Monoclinic W2TaMo3 from first principles

W2TaMo3 was modelled from Ti2TaMo3 (P2/m; itself made from Ti by substitution) by replacing Ti by W.

Method
We optimised the atoms and lattice with plane-wave r2SCAN in our DFT code, keeping the symmetry. For comparison we relaxed it with PBEsol (our DFT code).

Computing times, on virtual CPUs of a shared AMD EPYC server
Method | k-points | One run
r2SCAN (our DFT code) | 12×8×5 | 72 s on 1 CPU
PBEsol (our DFT code) | 12×8×5 | 41 s on 1 CPU
LAK (VASP) | 12×8×5 | not given
MS-PBEl (VASP) | 12×8×5 | not given
HSE06 (our DFT code) | 10×7×4 | 44 s on 4 CPUs
One run is the wall time to compute the 6-atom cell from scratch, at fixed geometry with those k-points, plus any analysis of its bands, orbitals and charges, which differs between methods.

The plasma energy is the unscreened one, from the bands' slopes on the Fermi surface, which was sampled on a fine grid of its own, and not on the k-mesh. It is not the plasmon's energy, which is shifted by transitions between bands. Among metals that have been measured, Drude fits to optical data mostly come within 10% of such values for simple and noble metals. They are up to about 40% lower for transition metals and their compounds, and lower still for strongly correlated ones. The mean over directions is a root mean square. Spin-orbit coupling can matter with Ta and W: in tests on metals with 5d elements, it lowered the plasma energy by 5% typically and 17% at most. The resistivity is only the part that phonons cause in a perfect, ordered crystal, by the Boltzmann equation with harmonic phonons and no thermal expansion. In tests, half of 74 compounds measured 1.1 to 2 times r2SCAN's value, or 1.2 to 2.1 times PBEsol's, in part from their defects. A quarter measured more, carbides often several times as much, and a few about a third less than was computed. Spin-orbit coupling is left out, and can matter with Ta or W: in tests with Ta, W, Re, Ir and Pt, leaving it out put the resistivity 4 to 36% low. The mean over directions is the inverse of the mean conductivity, and is near a polycrystal's value.

Structure
data_W2TaMo3
_symmetry_space_group_name_H-M 'P2/m'
_symmetry_Int_Tables_number 10
_cell_length_a 2.768
_cell_length_b 4.473
_cell_length_c 7.784
_cell_angle_alpha 90
_cell_angle_beta 90.04
_cell_angle_gamma 90
loop_
_atom_site_label
_atom_site_fract_x
_atom_site_fract_y
_atom_site_fract_z
W1 0.3389 0.5 0.1635
Mo1 0.6645 0 0.3296
Mo2 0 0 0
Ta1 0 0.5 0.5

Properties
Method | Formation energy (eV/atom) | Volume per atom (Å³) | Resistivity from phonons at 300 K (mean over directions), in μΩ cm | Drude plasma energy (mean over directions), in eV
r2SCAN | −0.067 | 16.06 | 4.92 | 7.14
PBEsol | −0.067 | 15.78 | 4.69 | 7.33

It has no band gap in r2SCAN, and the states at the Fermi level are mainly Mo d and W d. It has none in HSE06 either.

Stability
At 0 K, r2SCAN finds no imaginary vibration in a supercell of 180 atoms.